Relaxed structures: Cd3MgS2Se2

In Cd3MgS2Se2, one Mg atom in 4 was replaced by Al, Cu or In. All runs used one cell of 32 atoms, in which the atoms and the lattice relaxed.

Cd3MgS2Se2 (Cmm2), relaxed in r2SCAN (VASP):
{"group": "Cmm2", "cell": {"a": 8.418, "b": 8.438, "c": 5.955}, "sites": [["Cd", "2b", 0, 0.5, 0.9913], ["Cd", "4c", 0.25, 0.25, 0.5121], ["Mg", "2a", 0, 0, 0.9842], ["S", "4d", 0.2441, 0, 0.7565], ["Se", "4e", 0, 0.2428, 0.2437]]}

Al substituting for Mg in Cd3MgS2Se2 (Cmm2), 1 in 4, relaxed in r2SCAN (VASP):
{"group": "Fmm2", "cell": {"a": 16.828, "b": 16.923, "c": 11.916}, "sites": [["Al", "4a", 0, 0, 0.0064], ["Cd", "8c", 0, 0.2497, 0.0078], ["Cd", "8d", 0.2492, 0, 0.0027], ["Cd", "16e", 0.1234, 0.1261, 0.2428], ["Cd", "16e", 0.1258, 0.1234, 0.7441], ["Mg", "4a", 0, 0, 0.5077], ["Mg", "8b", 0.25, 0.25, 0.0078], ["S", "8d", 0.113, 0, 0.1142], ["S", "8d", 0.1226, 0, 0.621], ["S", "16e", 0.1282, 0.249, 0.6228], ["Se", "8c", 0, 0.1154, 0.8857], ["Se", "8c", 0, 0.1226, 0.3793], ["Se", "16e", 0.2492, 0.1284, 0.3775]]}

Al substituting for Mg in Cd3MgS2Se2 (Cmm2), 1 in 4, relaxed in PBEsol (VASP):
{"group": "Fmm2", "cell": {"a": 16.725, "b": 16.797, "c": 11.844}, "sites": [["Al", "4a", 0, 0, 0.0067], ["Cd", "8c", 0, 0.2497, 0.0076], ["Cd", "8d", 0.249, 0, 0.0021], ["Cd", "16e", 0.1232, 0.126, 0.2425], ["Cd", "16e", 0.1259, 0.1233, 0.7442], ["Mg", "4a", 0, 0, 0.5087], ["Mg", "8b", 0.25, 0.25, 0.0087], ["S", "8d", 0.1142, 0, 0.115], ["S", "8d", 0.1238, 0, 0.6216], ["S", "16e", 0.1272, 0.2489, 0.6236], ["Se", "8c", 0, 0.1163, 0.8846], ["Se", "8c", 0, 0.1229, 0.3788], ["Se", "16e", 0.249, 0.1281, 0.3766]]}

Cu substituting for Mg in Cd3MgS2Se2 (Cmm2), 1 in 4, relaxed in r2SCAN (VASP):
{"group": "Fmm2", "cell": {"a": 16.752, "b": 16.782, "c": 11.857}, "sites": [["Cd", "8c", 0, 0.247, 0.0031], ["Cd", "8d", 0.2475, 0, 0.0051], ["Cd", "16e", 0.1229, 0.1242, 0.7466], ["Cd", "16e", 0.1241, 0.1232, 0.2408], ["Cu", "4a", 0, 0, 0.013], ["Mg", "4a", 0, 0, 0.5075], ["Mg", "8b", 0.25, 0.25, 0.0079], ["S", "8d", 0.1164, 0, 0.1157], ["S", "8d", 0.1227, 0, 0.6213], ["S", "16e", 0.1274, 0.2494, 0.6225], ["Se", "8c", 0, 0.114, 0.8853], ["Se", "8c", 0, 0.1226, 0.3779], ["Se", "16e", 0.2495, 0.1283, 0.377]]}

Cu substituting for Mg in Cd3MgS2Se2 (Cmm2), 1 in 4, relaxed in PBEsol (VASP):
{"group": "Fmm2", "cell": {"a": 16.632, "b": 16.648, "c": 11.782}, "sites": [["Cd", "8c", 0, 0.2466, 0.0025], ["Cd", "8d", 0.2469, 0, 0.0052], ["Cd", "16e", 0.1225, 0.1242, 0.7466], ["Cd", "16e", 0.124, 0.1229, 0.2405], ["Cu", "4a", 0, 0, 0.013], ["Mg", "4a", 0, 0, 0.5086], ["Mg", "8b", 0.25, 0.25, 0.0088], ["S", "8d", 0.1158, 0, 0.1152], ["S", "8d", 0.124, 0, 0.622], ["S", "16e", 0.1264, 0.2495, 0.6232], ["Se", "8c", 0, 0.1133, 0.8854], ["Se", "8c", 0, 0.1231, 0.3774], ["Se", "16e", 0.2495, 0.1278, 0.3761]]}

In substituting for Mg in Cd3MgS2Se2 (Cmm2), 1 in 4, relaxed in r2SCAN (VASP):
{"group": "Fmm2", "cell": {"a": 16.941, "b": 16.971, "c": 11.981}, "sites": [["Cd", "8c", 0, 0.2477, 0.5073], ["Cd", "8d", 0.2473, 0, 0.5035], ["Cd", "16e", 0.1256, 0.1271, 0.2462], ["Cd", "16e", 0.1271, 0.125, 0.7414], ["In", "4a", 0, 0, 0.007], ["Mg", "4a", 0, 0, 0.507], ["Mg", "8b", 0.25, 0.25, 0.0076], ["S", "8d", 0.1208, 0, 0.6218], ["S", "8d", 0.1258, 0, 0.1255], ["S", "16e", 0.1284, 0.2497, 0.1211], ["Se", "8c", 0, 0.1212, 0.3776], ["Se", "8c", 0, 0.1253, 0.8746], ["Se", "16e", 0.2493, 0.1286, 0.8789]]}

In substituting for Mg in Cd3MgS2Se2 (Cmm2), 1 in 4, relaxed in PBEsol (VASP):
{"group": "Fmm2", "cell": {"a": 16.831, "b": 16.849, "c": 11.903}, "sites": [["Cd", "8c", 0, 0.2476, 0.5074], ["Cd", "8d", 0.2478, 0, 0.5032], ["Cd", "16e", 0.1253, 0.127, 0.2457], ["Cd", "16e", 0.127, 0.1248, 0.7416], ["In", "4a", 0, 0, 0.0065], ["Mg", "4a", 0, 0, 0.5079], ["Mg", "8b", 0.25, 0.25, 0.0084], ["S", "8d", 0.122, 0, 0.6224], ["S", "8d", 0.1255, 0, 0.1252], ["S", "16e", 0.1275, 0.2499, 0.122], ["Se", "8c", 0, 0.1217, 0.377], ["Se", "8c", 0, 0.1256, 0.8745], ["Se", "16e", 0.2495, 0.1281, 0.878]]}
